Relaxed structures: Ge9C

One point defect at a time was put into Ge9C: Ge vacancy (site 4 of 5); Ge interstitial; H interstitial. The perfect cell has 30 atoms. Its lattice was held, and the atoms relaxed.

Ge9C (Cm), relaxed in r2SCAN:
{"group": "Cm", "cell": {"a": 6.672, "b": 19.355, "c": 3.86, "beta": 125.35}, "sites": [["C", "2a", 0.2364, 0.5, 0.2364], ["Ge", "2a", 0.4371, 0.5, 0.9369], ["Ge", "4b", 0.018, 0.4162, 0.018], ["Ge", "4b", 0.0184, 0.2006, 0.0185], ["Ge", "4b", 0.2474, 0.0927, 0.2474], ["Ge", "4b", 0.2544, 0.3074, 0.2545]]}

Ge9C (Cm), relaxed in PBEsol:
{"group": "Cm", "cell": {"a": 6.663, "b": 19.351, "c": 3.85, "beta": 125.3}, "sites": [["C", "2a", 0.2379, 0.5, 0.2378], ["Ge", "2a", 0.4336, 0.5, 0.9334], ["Ge", "4b", 0.0183, 0.4168, 0.0184], ["Ge", "4b", 0.02, 0.2008, 0.02], ["Ge", "4b", 0.2467, 0.0922, 0.2467], ["Ge", "4b", 0.2542, 0.308, 0.2542]]}

A neutral Ge vacancy (site 4 of 5) in Ge9C (Cm), 30-atom cell, relaxed in r2SCAN:
29
Lattice="-3.86 0 -5.4424 -7.72 0 5.4424 1.93 9.6774 2.7212" pbc="T T T"
Ge -3.842 1.8 -4.14
Ge -1.94 1.64 -2.609
Ge -5.767 1.668 -2.621
Ge -1.889 5.763 -2.627
C -5.751 0.047 -1.435
Ge -1.92 7.836 -1.365
Ge -5.811 3.765 -1.3
Ge -2.03 3.761 -1.241
Ge -3.841 0.006 -0.35
Ge -7.84 3.936 0.008
Ge -3.839 8.056 0.174
Ge -3.979 3.986 0.274
C 0.08 9.639 1.221
Ge -7.755 1.813 1.304
Ge 0.012 5.932 1.344
Ge -3.868 1.808 1.365
Ge -7.459 5.83 1.584
Ge -4.133 6.082 1.718
Ge -5.775 9.637 2.379
Ge -5.82 1.609 2.811
Ge -1.943 5.83 2.841
Ge -5.89 3.963 3.807
Ge -5.643 7.591 3.818
Ge -1.883 7.909 4.106
Ge -7.622 7.994 5.435
Ge -7.696 3.892 5.468
Ge -3.839 7.966 5.574
C -3.905 9.64 6.716
Ge -5.794 9.645 7.807

A neutral Ge vacancy (site 4 of 5) in Ge9C (Cm), 30-atom cell, relaxed in PBEsol:
29
Lattice="-3.85 0 -5.4379 -7.6999 0 5.4379 1.925 9.6757 2.7189" pbc="T T T"
Ge -3.83 1.821 -4.154
Ge -5.762 1.625 -2.617
Ge -1.931 1.638 -2.605
C -5.75 0.006 -1.427
Ge -1.949 7.839 -1.361
Ge -5.775 3.728 -1.297
Ge -1.967 3.764 -1.285
Ge -7.758 3.974 0.099
Ge -3.902 3.958 0.24
Ge -3.869 8.001 0.195
C 0.041 9.656 1.245
Ge -7.709 1.81 1.311
Ge -3.863 1.778 1.343
Ge -0.006 5.954 1.343
Ge -7.299 5.941 1.64
Ge -4.236 5.978 1.72
Ge -1.908 9.655 2.344
Ge -5.771 9.605 2.376
Ge -9.547 5.783 2.776
Ge -1.989 5.793 2.822
Ge -5.789 1.647 2.852
Ge -5.738 4.086 3.788
Ge -5.743 7.51 3.81
Ge -1.922 7.883 4.087
Ge -7.607 3.923 5.434
Ge -7.638 8.037 5.454
Ge -3.894 7.992 5.549
C -3.913 9.656 6.714
Ge -5.797 9.654 7.792

A neutral Ge interstitial in Ge9C (Cm), 30-atom cell, relaxed in r2SCAN:
31
Lattice="-3.86 0 -5.4424 -7.72 0 5.4424 1.93 9.6774 2.7212" pbc="T T T"
Ge -3.681 1.694 -3.868
Ge -5.834 1.577 -2.692
Ge -2.002 5.816 -2.651
Ge -2.235 7.981 -1.622
Ge -5.798 3.745 -1.465
C -9.444 0.07 -1.437
C -1.035 0.576 -1.372
Ge -1.871 3.866 -1.267
Ge -7.74 0.035 -0.347
Ge -0.202 7.633 -0.204
Ge -3.893 3.882 0.009
Ge -7.653 3.974 0.048
Ge -4.038 8.051 0.054
Ge 0.031 3.679 0.192
Ge -3.89 1.815 1.261
Ge -7.566 1.904 1.26
Ge -0.025 5.75 1.302
Ge -3.915 5.924 1.322
C -4.126 9.67 1.259
Ge -7.738 5.962 1.462
Ge -0.305 8.919 1.842
Ge -2.495 9.662 2.443
Ge -1.964 5.813 2.727
Ge -5.691 1.71 2.822
Ge -5.775 5.811 2.85
Ge -9.35 1.889 2.851
Ge -2.156 7.848 4.08
Ge -5.823 7.907 4.081
Ge -5.785 3.752 4.159
Ge -7.227 0.197 5.12
Ge -3.944 8.045 5.65

A neutral Ge interstitial in Ge9C (Cm), 30-atom cell, relaxed in PBEsol:
31
Lattice="-3.85 0 -5.4379 -7.6999 0 5.4379 1.925 9.6757 2.7189" pbc="T T T"
Ge -3.666 1.676 -3.846
Ge -5.823 1.562 -2.695
Ge -1.994 5.801 -2.635
Ge -2.3 7.997 -1.669
Ge -5.78 3.738 -1.486
C -9.405 0.079 -1.433
C -1.038 0.536 -1.379
Ge -1.859 3.841 -1.259
Ge -7.711 0.042 -0.349
Ge -0.252 7.67 -0.251
Ge -3.889 3.887 0.006
Ge -7.618 3.996 0.052
Ge -4.046 8.052 0.062
Ge 0.034 3.668 0.216
Ge -3.876 1.81 1.243
Ge -7.528 1.914 1.251
Ge -0.005 5.786 1.269
Ge -3.9 5.93 1.324
C -4.118 9.668 1.255
Ge -7.705 5.976 1.482
Ge -0.293 8.862 1.885
Ge -2.499 9.652 2.433
Ge -1.936 5.818 2.715
Ge -5.664 1.707 2.823
Ge -9.311 1.86 2.845
Ge -5.745 5.819 2.875
Ge -2.174 7.844 4.078
Ge -5.812 7.93 4.087
Ge -5.766 3.747 4.167
Ge -7.196 0.212 5.109
Ge -3.948 8.057 5.668

A neutral H interstitial in Ge9C (Cm), 30-atom cell, relaxed in r2SCAN:
31
Lattice="-3.86 0 -5.4424 -7.72 0 5.4424 1.93 9.6774 2.7212" pbc="T T T"
Ge -3.772 1.729 -4.013
Ge -5.889 1.595 -2.74
Ge -1.877 5.811 -2.506
C -6.095 0 -1.504
C -1.358 0 -1.482
Ge -5.83 3.733 -1.468
Ge -1.855 3.714 -1.261
Ge -1.842 7.948 -1.292
H -2.106 0 -0.682
Ge -7.809 0 -0.394
Ge -4.404 0 -0.406
Ge -3.907 3.866 -0.009
Ge -3.959 8.082 -0.019
Ge -7.697 3.903 0.058
Ge 0.053 3.867 0.215
Ge -3.974 1.788 1.24
Ge -7.699 1.816 1.282
Ge -3.9 5.944 1.254
Ge -7.733 5.939 1.401
Ge 0.075 5.963 1.46
Ge -1.977 5.811 2.712
Ge -5.806 1.651 2.814
Ge -5.767 5.775 2.779
Ge -9.504 1.636 2.867
C -5.713 0 3.981
Ge -5.769 7.862 4.003
Ge -2.044 7.889 3.961
Ge -5.803 3.739 4.122
Ge -7.411 0 5.096
Ge -3.876 8.026 5.535
Ge -7.574 8.041 5.588

A neutral H interstitial in Ge9C (Cm), 30-atom cell, relaxed in PBEsol:
31
Lattice="-3.85 0 -5.4379 -7.6999 0 5.4379 1.925 9.6757 2.7189" pbc="T T T"
Ge -3.753 1.712 -3.981
Ge -5.907 1.582 -2.767
Ge -1.858 5.815 -2.467
C -6.115 0 -1.531
Ge -5.83 3.719 -1.493
C -1.331 0 -1.438
Ge -1.828 7.964 -1.262
Ge -1.838 3.706 -1.237
H -2.074 0 -0.616
Ge -4.362 0 -0.538
Ge -7.788 0 -0.405
Ge -3.916 3.864 -0.016
Ge -3.982 8.093 -0.048
Ge -7.674 3.904 0.07
Ge 0.067 3.861 0.252
Ge -3.986 1.754 1.185
Ge -3.905 5.957 1.226
Ge -7.686 1.805 1.284
Ge -7.714 5.952 1.401
Ge 0.087 5.969 1.482
Ge -1.991 5.812 2.703
Ge -5.784 1.638 2.808
Ge -5.749 5.772 2.789
Ge -9.472 1.621 2.903
Ge -2.061 7.922 3.904
C -5.685 0 3.979
Ge -5.761 7.871 4.003
Ge -5.789 3.724 4.12
Ge -7.359 0 5.103
Ge -3.859 8.037 5.527
Ge -7.547 8.055 5.622
